Relaxed structures: CaSiO3

Superlattices of CaSiO3 and CaGeO3 were built with (111) interfaces. Each has n planes of Si and then n of Ge, and n was varied. Each stands free: its atoms and lattice relaxed, so the two kinds of layer share one in-plane lattice. The two pure crystals are given unstrained, in the same structure.

CaSiO3 (Pm-3m), relaxed in SCAN (VASP):
{"group": "Pm-3m", "cell": {"a": 3.57}, "sites": [["Ca", "1a", 0, 0, 0], ["O", "3c", 0, 0.5, 0.5], ["Si", "1b", 0.5, 0.5, 0.5]]}

Ca2SiGeO6 (Fm-3m), 1 + 1 superlattice, unstable to distortion according to a learned potential, relaxed in HSE06 (our DFT code):
{"group": "Fm-3m", "cell": {"a": 7.295}, "sites": [["Ca", "8c", 0.25, 0.25, 0.25], ["Ge", "4a", 0, 0, 0], ["O", "24e", 0, 0, 0.256], ["Si", "4b", 0, 0, 0.5]]}

Ca2SiGeO6 (Fm-3m), 1 + 1 superlattice, unstable to distortion according to a learned potential, relaxed in PBEsol (VASP):
{"group": "Fm-3m", "cell": {"a": 7.312}, "sites": [["Ca", "8c", 0.25, 0.25, 0.25], ["Ge", "4b", 0, 0, 0.5], ["O", "24e", 0, 0, 0.2439], ["Si", "4a", 0, 0, 0]]}

Ca2SiGeO6 (Fm-3m), 1 + 1 superlattice, unstable to distortion according to a learned potential, relaxed in r2SCAN (our DFT code):
{"group": "Fm-3m", "cell": {"a": 7.301}, "sites": [["Ca", "8c", 0.25, 0.25, 0.25], ["Ge", "4a", 0, 0, 0], ["O", "24e", 0, 0, 0.256], ["Si", "4b", 0, 0, 0.5]]}

Ca2SiGeO6 (Fm-3m), 1 + 1 superlattice, unstable to distortion according to a learned potential, relaxed in LDA (ABINIT):
{"group": "Fm-3m", "cell": {"a": 7.221}, "sites": [["Ca", "8c", 0.25, 0.25, 0.25], ["Ge", "4b", 0, 0, 0.5], ["O", "24e", 0, 0, 0.2438], ["Si", "4a", 0, 0, 0]]}

Ca2SiGeO6 (Fm-3m), 1 + 1 superlattice, unstable to distortion according to a learned potential, relaxed in SCAN (VASP):
{"group": "Fm-3m", "cell": {"a": 7.305}, "sites": [["Ca", "8c", 0.25, 0.25, 0.25], ["Ge", "4a", 0, 0, 0], ["O", "24e", 0, 0, 0.2562], ["Si", "4b", 0, 0, 0.5]]}

Ca2SiGeO6 (R-3m), 2 + 2 superlattice, unstable to distortion according to a learned potential, relaxed in PBEsol (VASP):
{"group": "R-3m", "cell": {"a": 5.168, "c": 25.365}, "sites": [["Ca", "3a", 0, 0, 0], ["Ca", "3b", 0, 0, 0.5], ["Ca", "6c", 0, 0, 0.2492], ["Ge", "6c", 0, 0, 0.3769], ["O", "9d", 0, 0.5, 0.5], ["O", "9e", 0, 0.5, 0], ["O", "18h", 0.0088, 0.5044, 0.7525], ["Si", "6c", 0, 0, 0.1267]]}

Ca2SiGeO6 (R-3m), 2 + 2 superlattice, unstable to distortion according to a learned potential, relaxed in r2SCAN (our DFT code):
{"group": "R-3m", "cell": {"a": 5.161, "c": 25.325}, "sites": [["Ca", "3a", 0, 0, 0], ["Ca", "3b", 0, 0, 0.5], ["Ca", "6c", 0, 0, 0.249], ["Ge", "6c", 0, 0, 0.3768], ["O", "9d", 0, 0.5, 0.5], ["O", "9e", 0, 0.5, 0], ["O", "18h", 0.0087, 0.5043, 0.7524], ["Si", "6c", 0, 0, 0.1265]]}

Ca2SiGeO6 (R-3m), 2 + 2 superlattice, unstable to distortion according to a learned potential, relaxed in SCAN (VASP):
{"group": "R-3m", "cell": {"a": 5.163, "c": 25.341}, "sites": [["Ca", "3a", 0, 0, 0], ["Ca", "3b", 0, 0, 0.5], ["Ca", "6c", 0, 0, 0.2492], ["Ge", "6c", 0, 0, 0.3768], ["O", "9d", 0, 0.5, 0.5], ["O", "9e", 0, 0.5, 0], ["O", "18h", 0.0089, 0.5045, 0.7524], ["Si", "6c", 0, 0, 0.1266]]}

CaGeO3 (Pm-3m), unstable to distortion according to a learned potential, relaxed in LDA (ABINIT):
{"group": "Pm-3m", "cell": {"a": 3.695}, "sites": [["Ca", "1a", 0, 0, 0], ["Ge", "1b", 0.5, 0.5, 0.5], ["O", "3c", 0, 0.5, 0.5]]}

CaGeO3 (Pm-3m), unstable to distortion according to a learned potential, relaxed in SCAN (VASP):
{"group": "Pm-3m", "cell": {"a": 3.734}, "sites": [["Ca", "1a", 0, 0, 0], ["Ge", "1b", 0.5, 0.5, 0.5], ["O", "3c", 0, 0.5, 0.5]]}
